Relaxed structures from a DFT study of Zr on Ge's site in GeSi (F-43m)

They can include metastable forms and reference structures, such as a clean host or a free molecule. Learned potentials proposed many of the starting structures, and made any amorphous part.

A periodic cell (Ge63Si64Zr, charge +2), relaxed in r2SCAN:
128
Lattice="-11.0936 0 11.0936 0 11.0936 11.0936 -11.0936 11.0936 0" pbc="T T T"
Ge -11.093 13.799 2.734
Ge -2.767 5.511 2.767
Ge -8.322 5.563 2.772
Ge -11.089 8.3 2.821
Ge -5.532 8.294 2.772
Ge -8.334 11.091 2.759
Ge -2.911 0.113 2.908
Si -4.162 4.152 4.162
Si -6.929 6.932 4.164
Si -9.692 9.706 4.181
Si -12.469 12.497 4.207
Ge -5.547 0.018 5.548
Ge -5.547 5.537 5.547
Ge -2.772 8.295 5.533
Ge -5.545 11.073 5.547
Ge -8.322 13.843 5.542
Ge -11.099 16.602 5.518
Ge -13.864 8.302 5.569
Ge -8.322 8.295 5.561
Ge -11.096 11.075 5.561
Ge -13.87 13.881 5.571
Si -6.931 4.152 6.931
Si -9.708 6.91 6.947
Si -4.164 6.932 6.929
Si -12.476 9.689 6.949
Si -6.936 9.694 6.934
Si -15.243 12.473 6.944
Si -9.706 12.466 6.938
Si -12.476 15.26 6.948
Ge -8.186 0.114 8.184
Ge -8.327 5.512 8.326
Ge -2.77 5.564 8.323
Ge -16.618 8.302 8.323
Ge -11.092 8.296 8.329
Ge -5.561 8.295 8.32
Ge -13.862 11.079 8.326
Ge -8.322 11.075 8.322
Ge -2.758 11.092 8.336
Ge -5.542 13.843 8.321
Ge -16.615 13.881 8.317
Ge -11.096 13.853 8.318
Ge -8.318 16.605 8.317
Si -9.713 4.121 9.711
Si -12.476 6.906 9.711
Si -6.947 6.91 9.707
Si -15.239 9.689 9.712
Si -9.71 9.693 9.709
Si -4.184 9.708 9.688
Si -17.979 12.498 9.719
Si -12.478 12.471 9.709
Si -6.939 12.467 9.704
Si -9.708 15.229 9.707
Si -15.238 15.261 9.711
Si -12.458 18.024 9.728
Ge -11.094 5.513 11.094
Ge -19.366 8.3 11.1
Ge -13.858 8.296 11.095
Ge -8.329 8.297 11.091
Ge -2.82 8.303 11.084
Ge -16.626 11.075 11.091
Ge -11.094 11.081 11.093
Ge -5.562 11.076 11.095
Ge -19.451 13.802 11.093
Ge -2.734 13.797 11.092
Ge -13.869 13.853 11.091
Ge -8.318 13.853 11.096
Ge -16.667 16.603 11.088
Ge -11.093 16.616 11.094
Ge -5.519 16.601 11.099
Zr -11.084 21.403 11.099
Si -20.901 12.342 12.376
Si -12.476 4.12 12.474
Si -15.24 6.909 12.479
Si -9.712 6.907 12.475
Si -18.005 9.706 12.496
Si -12.478 9.693 12.477
Si -6.948 9.689 12.475
Si -15.249 12.467 12.482
Si -9.71 12.47 12.477
Si -4.208 12.499 12.467
Si -18.054 15.198 12.479
Si -12.48 15.229 12.48
Si -6.949 15.26 12.476
Si -15.29 17.969 12.506
Si -9.727 18.023 12.461
Si -12.843 20.635 12.838
Ge -11.096 8.297 13.857
Ge -5.57 8.301 13.863
Ge -13.865 11.076 13.864
Ge -8.326 11.078 13.861
Ge -16.646 13.843 13.866
Ge -11.091 13.853 13.869
Ge -5.572 13.881 13.871
Ge -19.428 16.601 13.853
Ge -13.87 16.607 13.87
Si -12.479 6.91 15.24
Si -9.712 9.689 15.238
Si -12.483 12.467 15.248
Si -6.945 12.472 15.244
Si -20.803 15.196 15.226
Si -9.712 15.26 15.239
Si -18.039 17.98 15.242
Si -15.251 9.694 15.251
Si -18.029 12.457 15.252
Si -15.262 15.221 15.261
Si -12.507 17.968 15.291
Si -15.302 20.751 15.302
Ge -8.324 8.301 16.617
Ge -11.092 11.075 16.624
Ge -13.866 13.844 16.645
Ge -8.317 13.881 16.617
Ge -16.641 16.623 16.64
Ge -11.088 16.601 16.669
Si -12.497 9.708 18.004
Si -15.251 12.459 18.029
Si -9.722 12.498 17.98
Si -18.02 15.221 18.019
Si -20.774 17.968 17.99
Si -15.243 17.982 18.038
Si -17.981 20.75 17.979
Si -12.478 15.197 18.054
Ge -11.101 8.302 19.366
Ge -13.854 16.601 19.426
Ge -11.097 13.797 19.455
Si -20.437 20.63 20.436
Si -15.226 15.197 20.802
Si -17.99 17.968 20.773
Si -12.373 12.333 20.91

A periodic cell (Ge63Si64Zr, charge +2), relaxed in r2SCAN:
128
Lattice="-11.0936 0 11.0936 0 11.0936 11.0936 -11.0936 11.0936 0" pbc="T T T"
Ge -11.093 13.81 2.744
Ge -5.567 2.785 2.782
Ge -2.768 5.514 2.767
Ge -8.316 5.558 2.775
Ge -11.076 8.295 2.813
Ge -5.531 8.299 2.769
Ge -8.329 11.076 2.765
Ge -2.905 0.095 2.905
Si -4.165 4.154 4.164
Si -6.93 6.936 4.163
Si -9.694 9.703 4.186
Si -12.472 12.491 4.203
Ge -5.55 0.017 5.549
Ge -8.315 2.788 5.525
Ge -5.547 5.545 5.546
Ge -2.77 8.298 5.53
Ge -5.546 11.069 5.545
Ge -8.321 13.839 5.543
Ge -11.1 16.605 5.522
Ge -2.782 2.785 5.567
Ge -13.867 8.306 5.565
Ge -8.322 8.298 5.563
Ge -11.098 11.077 5.561
Si -6.93 4.155 6.929
Si -9.708 6.909 6.947
Si -4.164 6.936 6.929
Si -12.476 9.687 6.949
Si -6.938 9.695 6.938
Si -15.246 12.469 6.945
Si -9.706 12.462 6.941
Si -12.477 15.252 6.947
Ge -8.192 0.104 8.191
Ge -5.527 2.787 8.314
Ge -8.327 5.513 8.326
Ge -2.776 5.558 8.315
Ge -16.624 8.306 8.321
Ge -11.093 8.297 8.328
Ge -5.564 8.297 8.321
Ge -13.863 11.078 8.324
Ge -8.326 11.074 8.325
Ge -2.767 11.076 8.327
Ge -11.098 13.85 8.319
Ge -5.543 13.839 8.321
Ge -8.318 16.604 8.317
Si -9.713 4.121 9.712
Si -12.477 6.905 9.711
Si -6.948 6.909 9.707
Si -15.239 9.686 9.712
Si -9.711 9.687 9.71
Si -4.187 9.703 9.693
Si -17.984 12.494 9.717
Si -12.478 12.462 9.709
Si -6.941 12.462 9.706
Si -9.706 15.222 9.705
Si -15.238 15.255 9.71
Si -12.462 18.007 9.721
Ge -11.093 5.516 11.093
Ge -5.568 5.515 11.085
Ge -19.367 8.296 11.105
Ge -13.858 8.297 11.094
Ge -8.328 8.297 11.092
Ge -2.815 8.294 11.074
Ge -16.624 11.077 11.088
Ge -11.093 11.078 11.092
Ge -5.562 11.077 11.098
Ge -19.44 13.812 11.095
Ge -2.74 13.805 11.091
Ge -13.867 13.85 11.087
Ge -8.319 13.85 11.098
Ge -11.092 16.607 11.092
Ge -5.522 16.604 11.1
Zr -11.084 21.483 11.102
Si -20.868 12.364 12.412
Si -12.476 4.122 12.475
Si -15.241 6.909 12.48
Si -9.712 6.906 12.476
Si -18.003 9.706 12.493
Si -12.477 9.688 12.477
Si -6.949 9.687 12.476
Si -15.246 12.463 12.481
Si -9.709 12.463 12.478
Si -4.202 12.491 12.473
Si -18.043 15.209 12.482
Si -12.481 15.223 12.48
Si -6.947 15.252 12.477
Si -15.283 17.975 12.509
Si -9.722 18.009 12.461
Si -12.832 20.623 12.829
Ge -11.095 8.297 13.858
Ge -5.565 8.306 13.866
Ge -13.861 11.074 13.861
Ge -8.325 11.078 13.862
Ge -16.643 13.839 13.863
Ge -11.088 13.85 13.866
Ge -19.424 16.607 13.858
Ge -13.868 16.602 13.867
Si -12.48 6.909 15.241
Si -15.249 9.694 15.248
Si -9.713 9.687 15.239
Si -12.481 12.463 15.246
Si -6.945 12.469 15.245
Si -20.801 15.203 15.236
Si -9.711 15.255 15.238
Si -18.036 17.988 15.248
Si -18.027 12.456 15.254
Si -15.261 15.218 15.261
Si -12.51 17.975 15.283
Si -15.308 20.758 15.308
Ge -8.322 8.307 16.624
Ge -11.089 11.078 16.624
Ge -13.864 13.839 16.643
Ge -16.64 16.62 16.639
Ge -11.086 16.609 16.661
Si -12.494 9.705 18.002
Si -15.255 12.456 18.027
Si -9.717 12.495 17.984
Si -18.02 15.22 18.02
Si -12.481 15.207 18.044
Si -20.775 17.971 17.995
Si -15.248 17.986 18.036
Si -17.983 20.76 17.983
Ge -11.108 8.295 19.366
Ge -11.097 13.808 19.443
Ge -13.858 16.605 19.424
Si -20.456 20.63 20.452
Si -15.235 15.201 20.802
Si -17.996 17.971 20.775
Si -12.409 12.352 20.87

A periodic cell (Ge26Si27Zr), relaxed in r2SCAN:
54
Lattice="-8.3202 0 8.3202 0 8.3202 8.3202 -8.3202 8.3202 0" pbc="T T T"
Zr -7.768 7.748 0.483
Ge -5.561 2.851 2.745
Ge -2.825 0.074 2.821
Si -4.172 4.233 4.137
Si -6.957 7.014 4.108
Si -9.698 9.769 4.154
Ge -5.487 0.082 5.475
Ge -2.785 2.831 5.52
Ge -5.569 5.619 5.504
Ge -8.322 8.374 5.536
Ge -8.316 2.705 5.642
Ge -11.064 5.56 5.556
Si -6.935 4.217 6.896
Si -9.69 6.974 6.927
Si -4.159 6.995 6.891
Si -6.914 9.748 6.925
Si -12.468 9.764 6.924
Si -9.707 12.518 6.918
Ge -10.967 2.693 8.324
Ge -5.513 2.863 8.281
Ge -2.851 5.524 8.266
Ge -8.306 5.582 8.317
Ge -11.086 8.366 8.299
Ge -5.531 8.354 8.314
Ge -8.323 11.124 8.294
Si -9.713 4.214 9.702
Si -12.507 7.013 9.679
Si -6.914 6.97 9.702
Si -9.697 9.746 9.699
Si -4.165 9.77 9.698
Si -15.225 9.94 9.71
Si -12.481 12.497 9.711
Si -6.959 12.551 9.664
Si -9.964 15.217 9.745
Ge -8.318 2.872 11.124
Ge -11.113 5.613 11.065
Ge -5.532 5.579 11.093
Ge -8.308 8.35 11.082
Ge -13.849 8.453 11.096
Ge -11.071 11.128 11.098
Ge -8.388 13.892 11.092
Si -9.727 6.998 12.467
Si -12.401 9.74 12.535
Si -6.938 9.773 12.454
Si -15.227 12.508 12.485
Si -9.676 12.454 12.543
Si -12.459 15.277 12.492
Ge -8.36 5.528 13.78
Ge -13.829 11.126 13.875
Ge -10.975 8.398 13.971
Si -15.134 15.168 14.967
Si -12.375 12.438 15.276
Si -9.394 9.487 15.549
Ge -13.828 13.877 16.57

A periodic cell (Ge63Si64Zr), relaxed in r2SCAN:
128
Lattice="-11.0936 0 11.0936 0 11.0936 11.0936 -11.0936 11.0936 0" pbc="T T T"
Ge -2.673 2.672 0.002
Ge -5.521 5.522 0.003
Zr -10.571 10.542 0.529
Ge -2.853 0.03 2.848
Ge -5.557 2.788 2.772
Ge -0.023 2.859 2.843
Ge -8.334 5.575 2.763
Si -9.727 9.737 4.131
Si -4.165 4.172 4.158
Si -6.943 6.95 4.153
Si -12.48 12.49 4.17
Ge -5.548 -0.001 5.547
Ge -8.32 2.784 5.536
Ge -2.782 2.78 5.549
Ge -0.002 5.544 5.546
Ge -5.555 5.558 5.539
Ge -8.335 8.34 5.522
Ge -11.093 5.521 5.571
Ge -13.87 8.31 5.569
Ge -11.098 11.103 5.551
Ge -5.52 11.095 5.573
Ge -8.311 13.873 5.565
Si -6.939 4.174 6.926
Si -4.17 6.945 6.927
Si -9.712 6.95 6.92
Si -12.481 9.712 6.939
Si -6.944 9.715 6.924
Si -15.26 12.484 6.931
Si -9.707 12.488 6.941
Si -12.485 15.26 6.931
Ge -8.248 0.032 8.243
Ge -0.029 8.246 8.236
Ge -5.551 2.781 8.312
Ge -13.84 5.511 8.344
Ge -8.326 5.564 8.309
Ge -2.784 5.55 8.312
Ge -16.621 8.312 8.321
Ge -11.093 8.324 8.324
Ge -5.56 8.328 8.313
Ge -13.872 11.098 8.32
Ge -8.319 11.097 8.325
Ge -5.506 13.847 8.342
Ge -11.1 13.872 8.322
Ge -8.31 16.624 8.32
Ge -11.096 2.668 8.427
Si -9.708 4.172 9.69
Si -12.473 6.933 9.716
Si -6.938 6.939 9.706
Si -15.25 9.71 9.711
Si -9.705 9.711 9.712
Si -4.164 9.716 9.69
Si -18.018 12.49 9.709
Si -12.483 12.483 9.708
Si -6.927 12.482 9.714
Si -15.26 15.26 9.701
Si -9.704 15.252 9.708
Si -12.484 18.016 9.704
Ge -8.254 2.861 11.069
Ge -11.088 5.542 11.103
Ge -5.552 5.546 11.089
Ge -2.865 8.243 11.063
Ge -13.862 8.323 11.098
Ge -8.318 8.321 11.101
Ge -16.637 11.103 11.092
Ge -11.094 11.095 11.098
Ge -5.541 11.09 11.099
Ge -13.871 13.872 11.088
Ge -8.321 13.864 11.099
Ge -11.101 16.633 11.09
Si -12.498 4.171 12.485
Si -9.706 6.935 12.486
Si -15.267 6.952 12.479
Si -18.056 9.736 12.462
Si -12.477 9.71 12.488
Si -6.93 9.71 12.485
Si -15.249 12.488 12.484
Si -9.706 12.481 12.488
Si -4.167 12.496 12.483
Si -20.764 12.739 12.518
Si -17.996 15.283 12.491
Si -12.486 15.252 12.485
Si -6.945 15.268 12.48
Si -15.287 17.989 12.488
Si -9.73 18.053 12.457
Si -12.757 20.74 12.534
Ge -13.88 5.565 13.864
Ge -16.665 8.341 13.857
Ge -11.089 8.32 13.875
Ge -13.863 11.098 13.872
Ge -8.317 11.091 13.874
Ge -19.423 11.165 13.857
Ge -16.628 13.876 13.875
Ge -11.094 13.867 13.871
Ge -19.41 16.642 13.875
Ge -13.874 16.63 13.877
Ge -16.642 19.409 13.873
Ge -11.152 19.425 13.855
Si -15.26 9.713 15.247
Si -9.707 15.266 15.245
Si -12.481 6.935 15.255
Si -9.705 9.71 15.262
Si -18.006 12.495 15.276
Si -12.475 12.482 15.266
Si -6.93 12.485 15.253
Si -15.236 15.239 15.287
Si -20.79 15.28 15.29
Si -18.022 18.024 15.263
Si -12.489 18.011 15.277
Si -15.277 20.789 15.292
Ge -13.873 8.325 16.632
Ge -19.411 19.408 16.643
Ge -11.089 11.089 16.652
Ge -13.848 13.851 16.681
Ge -16.632 16.635 16.652
Si -12.498 9.714 18.028
Si -9.707 12.499 18.022
Si -20.791 17.985 18
Si -17.99 20.788 18.005
Si -15.192 12.443 18.088
Si -17.993 15.236 18.05
Si -12.44 15.196 18.09
Si -15.232 17.995 18.053
Ge -13.759 11.11 19.524
Si -20.738 20.736 20.533
Si -15.192 15.199 20.839
Si -18.004 18.009 20.793
Si -12.206 12.225 21.085
Ge -19.421 19.422 22.131

A periodic cell (Ge26Si27Zr), relaxed in HSE06:
54
Lattice="-8.3202 0 8.3202 0 8.3202 8.3202 -8.3202 8.3202 0" pbc="T T T"
Zr -7.808 7.723 0.509
Ge -2.846 0.054 2.812
Si -4.185 4.202 4.136
Si -6.967 6.991 4.105
Si -9.716 9.736 4.149
Ge -5.507 0.054 5.471
Ge -2.799 2.795 5.519
Ge -0.055 5.494 5.451
Ge -5.578 5.595 5.498
Ge -8.34 8.341 5.533
Ge -8.325 2.681 5.643
Ge -11.09 5.541 5.551
Si -6.947 4.202 6.895
Si -9.715 6.953 6.925
Si -4.18 6.972 6.897
Si -12.489 9.736 6.922
Si -6.941 9.721 6.922
Si -9.724 12.487 6.915
Ge -10.998 2.679 8.319
Ge -5.528 2.844 8.277
Ge -2.869 5.492 8.262
Ge -8.33 5.559 8.311
Ge -11.108 8.341 8.3
Ge -5.561 8.328 8.314
Ge -8.342 11.098 8.298
Si -9.745 4.202 9.695
Si -6.942 6.944 9.698
Si -12.535 6.991 9.675
Si -9.718 9.721 9.699
Si -4.192 9.747 9.69
Si -15.247 9.929 9.712
Si -12.497 12.473 9.709
Si -6.977 12.528 9.665
Si -9.987 15.182 9.758
Ge -8.36 2.845 11.112
Ge -11.141 5.595 11.064
Ge -5.556 5.553 11.084
Ge -8.327 8.328 11.08
Ge -13.864 8.433 11.096
Ge -11.091 11.101 11.098
Ge -5.579 11.148 11.062
Ge -8.397 13.862 11.099
Si -9.742 6.972 12.462
Si -12.418 9.717 12.543
Si -6.951 9.748 12.451
Si -9.696 12.425 12.547
Si -15.251 12.475 12.464
Si -12.48 15.251 12.479
Ge -13.863 11.1 13.869
Ge -10.988 8.367 13.974
Si -15.195 15.179 14.972
Si -12.412 12.423 15.265
Si -9.418 9.475 15.548
Ge -13.86 13.861 16.568

A periodic cell (Ge26Si27Zr, charge -1, net moment 1 μB), relaxed in HSE06:
54
Lattice="-8.3202 0 8.3202 0 8.3202 8.3202 -8.3202 8.3202 0" pbc="T T T"
Ge -5.512 5.543 0.073
Ge -5.528 2.827 2.766
Ge -8.377 5.624 2.783
Ge -11.039 8.342 2.771
Si -6.939 7.003 4.145
Si -4.17 4.224 4.183
Si -9.703 9.767 4.168
Ge -5.551 0.183 5.61
Ge -8.352 2.811 5.583
Ge -2.776 2.824 5.565
Ge -11.113 5.594 5.581
Ge -5.559 5.623 5.558
Ge -0.155 5.606 5.648
Ge -8.328 8.364 5.558
Ge -5.556 11.132 5.585
Si -6.923 4.208 6.94
Si -4.148 6.996 6.947
Si -9.702 6.979 6.953
Si -6.943 9.744 6.958
Si -12.466 9.825 7.009
Si -9.796 12.52 7.027
Ge -10.986 2.716 8.335
Ge -8.314 5.581 8.342
Ge -11.09 8.369 8.336
Ge -5.54 8.367 8.345
Ge -8.337 11.131 8.343
Ge -5.58 2.825 8.397
Ge -2.814 5.613 8.411
Si -15.4 9.672 9.559
Si -9.626 15.397 9.591
Si -9.681 4.184 9.739
Si -12.489 7.018 9.744
Si -6.93 6.984 9.728
Si -4.125 9.74 9.728
Si -9.725 9.767 9.749
Si -6.98 12.536 9.749
Si -12.539 12.562 9.749
Ge -11.092 5.576 11.097
Ge -13.914 8.439 11.072
Ge -8.318 8.365 11.119
Ge -16.589 11.108 11.117
Ge -11.12 11.171 11.119
Ge -5.568 5.618 11.163
Si -9.749 7.017 12.499
Si -12.494 9.766 12.501
Si -6.953 9.809 12.476
Si -9.716 12.545 12.518
Si -12.496 15.35 12.536
Si -15.276 12.576 12.575
Ge -11.078 8.434 13.916
Si -14.458 14.489 14.4
Si -12.415 12.451 15.304
Si -9.492 9.59 15.387
Zr -15.981 15.974 16.168

A periodic cell (Ge26Si27Zr, charge -2, net moment 2 μB), relaxed in HSE06:
54
Lattice="-8.3202 0 8.3202 0 8.3202 8.3202 -8.3202 8.3202 0" pbc="T T T"
Ge -5.584 5.561 0.107
Ge -11.006 8.325 2.731
Ge -5.546 2.818 2.786
Ge -8.407 5.628 2.779
Si -6.946 6.993 4.14
Si -4.172 4.224 4.187
Si -9.707 9.762 4.159
Ge -5.556 0.174 5.597
Ge -8.376 2.812 5.606
Ge -2.77 2.824 5.568
Ge -11.124 5.591 5.587
Ge -5.557 5.628 5.566
Ge -0.126 5.591 5.637
Ge -8.328 8.362 5.558
Ge -5.551 11.127 5.589
Si -6.923 4.208 6.944
Si -9.709 6.98 6.956
Si -4.133 6.992 6.958
Si -6.944 9.742 6.965
Si -12.474 9.821 6.997
Si -9.783 12.524 7.021
Ge -11.025 2.737 8.328
Ge -8.319 5.58 8.346
Ge -11.103 8.367 8.341
Ge -5.576 2.824 8.402
Ge -5.537 8.363 8.351
Ge -8.338 11.129 8.355
Ge -11.093 13.953 8.426
Si -15.4 9.644 9.538
Si -9.528 15.437 9.538
Si -9.698 4.185 9.741
Si -12.509 7.013 9.744
Si -6.931 6.982 9.736
Si -4.132 9.746 9.742
Si -12.515 12.565 9.739
Si -9.73 9.763 9.755
Si -6.99 12.527 9.783
Ge -11.096 5.591 11.104
Ge -13.924 8.441 11.07
Ge -8.319 8.364 11.132
Ge -16.592 11.091 11.093
Ge -11.121 11.167 11.138
Ge -5.555 5.609 11.159
Si -9.742 7.013 12.519
Si -12.496 9.745 12.509
Si -6.965 9.81 12.503
Si -9.712 12.55 12.532
Si -12.478 15.357 12.519
Si -15.273 12.552 12.554
Ge -11.063 8.441 13.937
Si -14.412 14.463 14.391
Si -12.466 12.493 15.328
Si -9.507 9.607 15.422
Zr -15.956 16.005 16.012

A periodic cell (Ge26Si27Zr, charge +2), relaxed in HSE06:
54
Lattice="-8.3202 0 8.3202 0 8.3202 8.3202 -8.3202 8.3202 0" pbc="T T T"
Ge -5.564 2.883 2.759
Ge -8.319 5.572 2.845
Ge -2.906 0.217 2.902
Si -4.159 4.227 4.161
Si -6.916 6.993 4.183
Si -9.678 9.786 4.231
Ge -5.42 0.222 5.42
Ge -8.318 2.721 5.615
Ge -2.751 2.887 5.567
Ge -11.061 5.556 5.582
Ge -5.559 5.563 5.558
Ge -8.321 8.341 5.569
Si -6.937 4.169 6.936
Si -4.186 6.994 6.913
Si -6.934 9.742 6.933
Si -9.688 6.955 6.953
Si -12.406 9.789 6.964
Si -9.661 12.559 6.976
Ge -11.029 2.721 8.328
Ge -5.608 2.726 8.313
Ge -8.32 5.541 8.321
Ge -13.795 5.571 8.327
Ge -2.839 5.579 8.314
Ge -11.071 8.341 8.321
Ge -5.571 8.341 8.319
Ge -8.319 11.115 8.321
Zr -8.312 15.744 8.323
Si -15.393 9.559 9.559
Si -9.703 4.167 9.706
Si -12.454 6.992 9.726
Si -6.952 6.955 9.688
Si -9.707 9.742 9.706
Si -4.234 9.788 9.675
Si -12.535 12.433 9.721
Si -6.975 12.555 9.668
Si -10.109 15.126 10.109
Ge -8.325 2.719 11.028
Ge -11.079 5.563 11.084
Ge -5.581 5.555 11.06
Ge -8.321 8.341 11.069
Ge -13.888 8.374 11.071
Ge -11.096 11.106 11.097
Si -6.969 9.788 12.411
Si -15.241 12.429 12.422
Si -9.725 6.996 12.457
Si -12.479 9.724 12.481
Si -9.721 12.432 12.537
Si -12.483 15.195 12.484
Ge -8.321 5.577 13.797
Ge -11.071 8.375 13.892
Ge -13.864 11.105 13.864
Si -14.844 15.119 14.848
Si -12.423 12.429 15.241
Si -9.56 9.553 15.406

A periodic cell (Ge26Si27Zr, charge -4), relaxed in HSE06:
54
Lattice="-8.3202 0 8.3202 0 8.3202 8.3202 -8.3202 8.3202 0" pbc="T T T"
Ge -5.751 8.159 2.542
Ge -0.172 2.67 2.768
Si -4.169 4.163 4.149
Si -6.98 6.877 4.132
Si -9.816 9.649 4.189
Ge -5.536 5.569 5.539
Ge -8.346 8.269 5.534
Ge -5.587 11.026 5.478
Ge -11.09 11.093 5.553
Si -12.447 9.65 6.832
Si -6.933 4.144 6.871
Si -9.729 6.86 6.905
Si -4.09 6.934 6.928
Si -6.954 9.682 6.923
Si -9.706 12.534 6.935
Ge -5.572 2.656 8.148
Ge -8.323 5.475 8.315
Ge -11.095 8.265 8.291
Ge -5.54 8.285 8.306
Ge -8.331 11.087 8.309
Ge -10.995 13.93 8.399
Zr -15.962 9.088 9.011
Si -12.523 12.42 9.615
Si -9.492 15.488 9.591
Si -9.763 4.136 9.705
Si -12.484 6.863 9.657
Si -6.944 6.903 9.697
Si -9.713 9.681 9.688
Si -4.16 9.704 9.704
Si -6.95 12.523 9.687
Si -14.482 10.655 10.491
Ge -8.426 13.869 11.047
Ge -11.091 5.558 11.102
Ge -8.331 8.286 11.103
Ge -11.161 11.025 11.052
Ge -5.572 11.092 11.07
Ge -13.905 13.771 11.063
Ge -11.106 16.547 11.054
Si -12.596 9.576 12.364
Si -9.749 12.426 12.425
Si -12.54 15.227 12.429
Si -6.935 9.703 12.486
Si -15.351 12.43 12.454
Si -9.707 6.929 12.55
Ge -11.147 13.803 13.813
Ge -11.053 8.421 13.9
Ge -8.379 11.061 13.859
Ge -13.91 16.55 13.87
Ge -16.561 13.939 13.98
Si -12.528 12.421 15.212
Si -9.518 9.639 15.432
Si -15.369 15.495 15.493
Ge -13.905 13.866 16.533
Ge -11.097 11.051 16.581

A periodic cell (Ge26Si27Zr, charge -3, net moment 1 μB), relaxed in HSE06:
54
Lattice="-8.3202 0 8.3202 0 8.3202 8.3202 -8.3202 8.3202 0" pbc="T T T"
Ge -5.589 5.564 0.094
Ge -11.004 8.305 2.727
Ge -5.557 2.818 2.775
Si -6.946 6.993 4.131
Si -9.71 9.762 4.146
Si -4.167 4.219 4.177
Ge -8.38 2.813 5.604
Ge -2.765 2.818 5.567
Ge -11.127 5.591 5.582
Ge -5.555 5.623 5.56
Ge -8.329 8.365 5.553
Ge -5.544 11.122 5.58
Ge -5.574 0.223 5.666
Ge -0.154 5.582 5.701
Si -6.92 4.205 6.946
Si -9.711 6.983 6.957
Si -4.134 6.986 6.959
Si -6.946 9.747 6.966
Si -12.463 9.852 7
Si -9.815 12.509 7.021
Ge -11.018 2.728 8.321
Ge -11.104 8.378 8.344
Ge -8.321 5.579 8.351
Ge -5.537 8.365 8.354
Ge -13.894 11.147 8.418
Ge -8.346 11.134 8.359
Ge -11.091 13.955 8.439
Si -15.416 9.613 9.494
Si -9.496 15.457 9.486
Si -9.701 4.177 9.747
Si -12.512 7.008 9.734
Si -6.931 6.982 9.745
Si -4.125 9.746 9.747
Si -12.521 12.578 9.746
Si -9.725 9.761 9.768
Si -6.982 12.538 9.772
Ge -11.091 5.604 11.1
Ge -13.931 8.443 11.053
Ge -16.577 11.082 11.087
Ge -11.125 11.17 11.143
Ge -8.411 13.961 11.076
Ge -8.313 8.363 11.155
Ge -13.878 13.93 11.181
Si -9.733 6.993 12.536
Si -12.496 9.728 12.505
Si -6.949 9.817 12.517
Si -9.705 12.56 12.524
Si -15.287 12.563 12.585
Si -12.509 15.375 12.559
Ge -11.057 8.435 13.938
Si -14.428 14.483 14.366
Si -12.469 12.492 15.326
Si -9.482 9.585 15.426
Zr -15.908 15.957 15.93

A periodic cell (Ge26Si27Zr, charge -2), relaxed in HSE06:
54
Lattice="-8.3202 0 8.3202 0 8.3202 8.3202 -8.3202 8.3202 0" pbc="T T T"
Ge -5.537 5.543 0.094
Ge -11.023 8.318 2.746
Ge -5.545 2.821 2.769
Ge -8.392 5.635 2.767
Si -6.939 6.998 4.14
Si -4.166 4.219 4.178
Si -9.704 9.757 4.152
Ge -8.375 2.808 5.593
Ge -2.765 2.814 5.56
Ge -11.123 5.596 5.582
Ge -5.557 5.618 5.559
Ge -8.328 8.363 5.557
Ge -5.55 11.127 5.583
Ge -5.566 0.229 5.652
Ge -0.17 5.592 5.686
Si -6.925 4.201 6.945
Si -4.143 6.993 6.949
Si -9.708 6.982 6.958
Si -6.946 9.748 6.963
Si -12.458 9.849 7.004
Si -9.819 12.511 7.018
Ge -11.004 2.723 8.335
Ge -8.316 5.581 8.347
Ge -11.098 8.376 8.342
Ge -5.541 8.365 8.348
Ge -8.342 11.142 8.349
Ge -13.892 11.146 8.411
Ge -11.116 13.943 8.423
Si -15.403 9.63 9.513
Si -9.556 15.425 9.527
Si -9.686 4.18 9.745
Si -12.495 7.009 9.746
Si -6.933 6.986 9.74
Si -4.128 9.739 9.739
Si -9.723 9.767 9.759
Si -6.974 12.54 9.764
Si -12.532 12.576 9.755
Ge -11.088 5.588 11.097
Ge -13.918 8.442 11.063
Ge -8.316 8.366 11.142
Ge -16.578 11.087 11.099
Ge -11.122 11.173 11.132
Ge -5.567 5.62 11.178
Si -9.747 7.002 12.518
Si -12.498 9.749 12.503
Si -6.951 9.82 12.496
Si -9.709 12.56 12.522
Si -15.283 12.575 12.588
Si -12.515 15.369 12.562
Ge -11.07 8.44 13.923
Si -14.448 14.476 14.391
Si -12.44 12.469 15.315
Si -9.493 9.584 15.414
Zr -15.923 15.952 15.982

A periodic cell (Ge26Si27Zr), relaxed in DD-RSH-CAM:
54
Lattice="-8.3202 0 8.3202 0 8.3202 8.3202 -8.3202 8.3202 0" pbc="T T T"
Zr -7.797 7.711 0.519
Ge -2.847 0.058 2.811
Si -4.186 4.203 4.135
Si -6.968 6.993 4.099
Si -9.715 9.736 4.149
Ge -5.508 0.058 5.471
Ge -2.799 2.795 5.519
Ge -0.06 5.496 5.45
Ge -5.58 5.598 5.496
Ge -8.339 8.34 5.532
Ge -11.089 5.539 5.552
Si -6.95 4.201 6.891
Si -9.715 6.952 6.926
Si -4.179 6.976 6.892
Si -12.488 9.736 6.923
Si -6.941 9.721 6.922
Si -9.723 12.486 6.916
Ge -5.531 2.843 8.275
Ge -2.87 5.493 8.257
Ge -8.33 5.557 8.311
Ge -11.108 8.339 8.302
Ge -5.56 8.327 8.314
Ge -8.341 11.097 8.299
Si -9.749 4.202 9.692
Si -6.943 6.944 9.698
Si -12.541 6.993 9.674
Si -9.718 9.72 9.7
Si -4.192 9.752 9.687
Si -15.253 9.925 9.706
Si -12.497 12.472 9.708
Si -6.98 12.534 9.662
Si -9.986 15.187 9.752
Ge -8.362 2.845 11.109
Ge -11.143 5.598 11.062
Ge -5.556 5.552 11.084
Ge -8.326 8.328 11.081
Ge -13.865 8.439 11.096
Ge -11.091 11.101 11.099
Ge -5.582 11.152 11.06
Ge -8.402 13.863 11.099
Si -9.747 6.977 12.463
Si -12.414 9.716 12.547
Si -6.955 9.753 12.451
Si -15.252 12.474 12.464
Si -12.479 15.252 12.48
Si -9.694 12.421 12.551
Ge -13.862 11.101 13.87
Ge -10.978 8.377 13.984
Ge -8.333 10.99 13.974
Si -15.2 15.185 14.973
Si -12.408 12.419 15.268
Si -9.397 9.454 15.569
Ge -10.988 10.989 16.632
Ge -13.86 13.862 16.563
